Relaxed structures: SrCa3Pd4

In SrCa3Pd4, a fraction x of the Pd atoms was replaced by Ag. Every composition used one cell of 8 atoms with 4 of these sites, and the atoms and the lattice relaxed.

SrCa3Pd4 (P4/mmm), relaxed in PBEsol (VASP):
{"group": "P4/mmm", "cell": {"a": 4.975, "c": 7.051}, "sites": [["Ca", "1b", 0, 0, 0.5], ["Ca", "1c", 0.5, 0.5, 0], ["Ca", "1d", 0.5, 0.5, 0.5], ["Pd", "4i", 0, 0.5, 0.2647], ["Sr", "1a", 0, 0, 0]]}

SrCa3AgPd3 (Pmm2), relaxed in PBEsol (VASP):
{"group": "Pmm2", "cell": {"a": 5.05, "b": 5.065, "c": 7.082}, "sites": [["Ag", "1b", 0, 0.5, 0.2657], ["Ca", "1a", 0, 0, 0.5081], ["Ca", "1d", 0.5, 0.5, 0.5076], ["Ca", "1d", 0.5, 0.5, 0.9907], ["Pd", "1b", 0, 0.5, 0.7344], ["Pd", "1c", 0.5, 0, 0.2676], ["Pd", "1c", 0.5, 0, 0.7328], ["Sr", "1a", 0, 0, 0.9932]]}

SrCa3Ag2Pd2 (P-4m2), relaxed in PBEsol (VASP):
{"group": "P-4m2", "cell": {"a": 5.087, "c": 7.246}, "sites": [["Ag", "2g", 0, 0.5, 0.2659], ["Ca", "1b", 0.5, 0.5, 0], ["Ca", "1c", 0.5, 0.5, 0.5], ["Ca", "1d", 0, 0, 0.5], ["Pd", "2g", 0, 0.5, 0.7335], ["Sr", "1a", 0, 0, 0]]}

SrCa3Ag3Pd (Pmm2), relaxed in PBEsol (VASP):
{"group": "Pmm2", "cell": {"a": 5.153, "b": 5.183, "c": 7.296}, "sites": [["Ag", "1b", 0, 0.5, 0.2646], ["Ag", "1b", 0, 0.5, 0.7356], ["Ag", "1c", 0.5, 0, 0.269], ["Ca", "1a", 0, 0, 0.5074], ["Ca", "1d", 0.5, 0.5, 0.5062], ["Ca", "1d", 0.5, 0.5, 0.9925], ["Pd", "1c", 0.5, 0, 0.7304], ["Sr", "1a", 0, 0, 0.9943]]}

SrCa3Ag4 (P4/mmm), relaxed in PBEsol (VASP):
{"group": "P4/mmm", "cell": {"a": 5.242, "c": 7.344}, "sites": [["Ag", "4i", 0, 0.5, 0.2659], ["Ca", "1b", 0, 0, 0.5], ["Ca", "1c", 0.5, 0.5, 0], ["Ca", "1d", 0.5, 0.5, 0.5], ["Sr", "1a", 0, 0, 0]]}
